Relaxed structures: In3SbSe2

A uniaxial stress strained In3SbSe2 along [110]. Positive strain is tensile. Indices refer to the conventional cell of the ordered crystal (I4/mmm). On the cubic axes of the simpler crystal in which Se and Sb aren't told apart, [110] is of the type <100>. The atoms and the rest of the lattice relaxed, so that the only stress is the imposed one.

In3SbSe2 (I4/mmm), relaxed in r2SCAN-L (VASP):
{"group": "I4/mmm", "cell": {"a": 4.245, "c": 17.635}, "sites": [["In", "2a", 0, 0, 0], ["In", "4e", 0, 0, 0.3305], ["Sb", "2b", 0, 0, 0.5], ["Se", "4e", 0, 0, 0.1721]]}

In3SbSe2 (I4/mmm), relaxed in HSE06 (our DFT code):
{"group": "I4/mmm", "cell": {"a": 4.233, "c": 17.489}, "sites": [["In", "2a", 0, 0, 0], ["In", "4e", 0, 0, 0.3304], ["Sb", "2b", 0, 0, 0.5], ["Se", "4e", 0, 0, 0.1722]]}

In3SbSe2 (I4/mmm), relaxed in LDA (CP2K):
{"group": "I4/mmm", "cell": {"a": 4.149, "c": 17.334}, "sites": [["In", "2a", 0, 0, 0], ["In", "4e", 0, 0, 0.3302], ["Sb", "2b", 0, 0, 0.5], ["Se", "4e", 0, 0, 0.1706]]}

In3SbSe2 (I4/mmm), +0.8% uniaxial strain along [110], relaxed in PBEsol (our DFT code):
{"group": "Fmmm", "cell": {"a": 5.9, "b": 5.963, "c": 17.434}, "sites": [["In", "4a", 0, 0, 0], ["In", "8i", 0, 0, 0.33], ["Sb", "4b", 0, 0, 0.5], ["Se", "8i", 0, 0, 0.1708]]}

In3SbSe2 (I4/mmm), +0.8% uniaxial strain along [110], relaxed in r2SCAN-L (VASP):
{"group": "Fmmm", "cell": {"a": 5.983, "b": 6.053, "c": 17.618}, "sites": [["In", "4a", 0, 0, 0], ["In", "8i", 0, 0, 0.3304], ["Sb", "4b", 0, 0, 0.5], ["Se", "8i", 0, 0, 0.1721]]}

In3SbSe2 (I4/mmm), +0.8% uniaxial strain along [110], relaxed in r2SCAN (our DFT code):
{"group": "Fmmm", "cell": {"a": 5.959, "b": 6.028, "c": 17.551}, "sites": [["In", "4a", 0, 0, 0], ["In", "8i", 0, 0, 0.3304], ["Sb", "4b", 0, 0, 0.5], ["Se", "8i", 0, 0, 0.1721]]}

In3SbSe2 (I4/mmm), +0.8% uniaxial strain along [110], relaxed in HSE06 (our DFT code):
{"group": "Fmmm", "cell": {"a": 5.967, "b": 6.034, "c": 17.473}, "sites": [["In", "4a", 0, 0, 0], ["In", "8i", 0, 0, 0.3303], ["Sb", "4b", 0, 0, 0.5], ["Se", "8i", 0, 0, 0.1722]]}

In3SbSe2 (I4/mmm), +0.8% uniaxial strain along [110], relaxed in LDA (CP2K):
{"group": "Fmmm", "cell": {"a": 5.855, "b": 5.915, "c": 17.317}, "sites": [["In", "4a", 0, 0, 0], ["In", "8i", 0, 0, 0.3301], ["Sb", "4b", 0, 0, 0.5], ["Se", "8i", 0, 0, 0.1706]]}

In3SbSe2 (I4/mmm), +1.6% uniaxial strain along [110], relaxed in PBEsol (our DFT code):
{"group": "Fmmm", "cell": {"a": 5.887, "b": 6.01, "c": 17.418}, "sites": [["In", "4a", 0, 0, 0], ["In", "8i", 0, 0, 0.33], ["Sb", "4b", 0, 0, 0.5], ["Se", "8i", 0, 0, 0.1709]]}

In3SbSe2 (I4/mmm), +1.6% uniaxial strain along [110], relaxed in r2SCAN-L (VASP):
{"group": "Fmmm", "cell": {"a": 5.967, "b": 6.101, "c": 17.602}, "sites": [["In", "4a", 0, 0, 0], ["In", "8i", 0, 0, 0.3303], ["Sb", "4b", 0, 0, 0.5], ["Se", "8i", 0, 0, 0.1722]]}

In3SbSe2 (I4/mmm), +1.6% uniaxial strain along [110], relaxed in r2SCAN (our DFT code):
{"group": "Fmmm", "cell": {"a": 5.943, "b": 6.076, "c": 17.537}, "sites": [["In", "4a", 0, 0, 0], ["In", "8i", 0, 0, 0.3303], ["Sb", "4b", 0, 0, 0.5], ["Se", "8i", 0, 0, 0.1722]]}

In3SbSe2 (I4/mmm), +1.6% uniaxial strain along [110], relaxed in HSE06 (our DFT code):
{"group": "Fmmm", "cell": {"a": 5.953, "b": 6.082, "c": 17.463}, "sites": [["In", "4a", 0, 0, 0], ["In", "8i", 0, 0, 0.3302], ["Sb", "4b", 0, 0, 0.5], ["Se", "8i", 0, 0, 0.1721]]}

In3SbSe2 (I4/mmm), +1.6% uniaxial strain along [110], relaxed in LDA (CP2K):
{"group": "Fmmm", "cell": {"a": 5.843, "b": 5.962, "c": 17.301}, "sites": [["In", "4a", 0, 0, 0], ["In", "8i", 0, 0, 0.3301], ["Sb", "4b", 0, 0, 0.5], ["Se", "8i", 0, 0, 0.1707]]}

In3SbSe2 (I4/mmm), +2.4% uniaxial strain along [110], relaxed in PBEsol (our DFT code):
{"group": "Fmmm", "cell": {"a": 5.876, "b": 6.057, "c": 17.402}, "sites": [["In", "4a", 0, 0, 0], ["In", "8i", 0, 0, 0.3299], ["Sb", "4b", 0, 0, 0.5], ["Se", "8i", 0, 0, 0.1709]]}

In3SbSe2 (I4/mmm), +2.4% uniaxial strain along [110], relaxed in r2SCAN-L (VASP):
{"group": "Fmmm", "cell": {"a": 5.954, "b": 6.149, "c": 17.581}, "sites": [["In", "4a", 0, 0, 0], ["In", "8i", 0, 0, 0.3302], ["Sb", "4b", 0, 0, 0.5], ["Se", "8i", 0, 0, 0.1722]]}

In3SbSe2 (I4/mmm), +2.4% uniaxial strain along [110], relaxed in r2SCAN (our DFT code):
{"group": "Fmmm", "cell": {"a": 5.93, "b": 6.124, "c": 17.518}, "sites": [["In", "4a", 0, 0, 0], ["In", "8i", 0, 0, 0.3303], ["Sb", "4b", 0, 0, 0.5], ["Se", "8i", 0, 0, 0.1722]]}

In3SbSe2 (I4/mmm), +2.4% uniaxial strain along [110], relaxed in HSE06 (our DFT code):
{"group": "Fmmm", "cell": {"a": 5.941, "b": 6.129, "c": 17.454}, "sites": [["In", "4a", 0, 0, 0], ["In", "8i", 0, 0, 0.3301], ["Sb", "4b", 0, 0, 0.5], ["Se", "8i", 0, 0, 0.1721]]}

In3SbSe2 (I4/mmm), +2.4% uniaxial strain along [110], relaxed in LDA (CP2K):
{"group": "Fmmm", "cell": {"a": 5.832, "b": 6.009, "c": 17.287}, "sites": [["In", "4a", 0, 0, 0], ["In", "8i", 0, 0, 0.33], ["Sb", "4b", 0, 0, 0.5], ["Se", "8i", 0, 0, 0.1707]]}

In3SbSe2 (I4/mmm), +2.4% uniaxial strain along [110], other dimensions held, relaxed in PBEsol (our DFT code):
{"group": "Fmmm", "cell": {"a": 5.915, "b": 6.057, "c": 17.449}, "sites": [["In", "4a", 0, 0, 0], ["In", "8i", 0, 0, 0.3299], ["Sb", "4b", 0, 0, 0.5], ["Se", "8i", 0, 0, 0.171]]}

In3SbSe2 (I4/mmm), +2.4% uniaxial strain along [110], other dimensions held, relaxed in r2SCAN-L (VASP):
{"group": "Fmmm", "cell": {"a": 6.004, "b": 6.149, "c": 17.631}, "sites": [["In", "4a", 0, 0, 0], ["In", "8i", 0, 0, 0.3301], ["Sb", "4b", 0, 0, 0.5], ["Se", "8i", 0, 0, 0.1723]]}

In3SbSe2 (I4/mmm), +2.4% uniaxial strain along [110], other dimensions held, relaxed in r2SCAN (our DFT code):
{"group": "Fmmm", "cell": {"a": 5.98, "b": 6.124, "c": 17.564}, "sites": [["In", "4a", 0, 0, 0], ["In", "8i", 0, 0, 0.3302], ["Sb", "4b", 0, 0, 0.5], ["Se", "8i", 0, 0, 0.1723]]}

In3SbSe2 (I4/mmm), +2.4% uniaxial strain along [110], other dimensions held, relaxed in HSE06 (our DFT code):
{"group": "Fmmm", "cell": {"a": 5.986, "b": 6.129, "c": 17.489}, "sites": [["In", "4a", 0, 0, 0], ["In", "8i", 0, 0, 0.33], ["Sb", "4b", 0, 0, 0.5], ["Se", "8i", 0, 0, 0.1723]]}

In3SbSe2 (I4/mmm), +2.4% uniaxial strain along [110], other dimensions held, relaxed in LDA (CP2K):
{"group": "Fmmm", "cell": {"a": 5.868, "b": 6.009, "c": 17.335}, "sites": [["In", "4a", 0, 0, 0], ["In", "8i", 0, 0, 0.3299], ["Sb", "4b", 0, 0, 0.5], ["Se", "8i", 0, 0, 0.1708]]}
